Relaxed structures: NiAu3

In NiAu3, every Ni atom was replaced by Li, Cu or Pd. Each began in the structure of NiAu3, and the atoms and the lattice relaxed within its symmetry.

LiAu3 (Pm-3m), held on the lattice of NiAu3, relaxed in PBEsol (VASP):
{"group": "Pm-3m", "cell": {"a": 3.948}, "sites": [["Au", "3c", 0, 0.5, 0.5], ["Li", "1a", 0, 0, 0]]}
